Relaxed structures: InGa3AlN5

The Al and In atoms of InGa3AlN5 were arranged in different patterns on the sites that they share. All patterns used one cell of 20 atoms with 4 of these sites, and the atoms and the lattice relaxed.

InGa3AlN5 (P1), P1 order with 60% unlike pairs, relaxed in PBE (VASP):
20
Lattice="-5.4045 1.627 -0.0067 0.0103 6.5423 -0.0005 -1.4791 -1.6373 -6.9675" pbc="T T T"
Al -1.509 1.614 -6.96
N -6.291 1.778 -5.868
N -6.543 4.753 -5.908
Al -4.388 1.652 -5.555
In -4.437 4.88 -5.567
N -3.892 0.122 -4.506
N -3.895 3.136 -4.47
Ga -1.928 0.044 -4.153
Ga -1.972 3.227 -4.147
N -1.467 4.892 -3.163
N -1.427 1.647 -3.112
Ga -4.9 3.263 -2.791
Ga -4.893 6.538 -2.796
N -4.355 1.636 -1.861
N -4.468 4.889 -1.703
Ga -2.449 1.665 -1.44
Ga -2.481 4.863 -1.429
N -2.053 6.538 -0.53
N -1.953 3.251 -0.298
In -5.401 1.659 -0.01
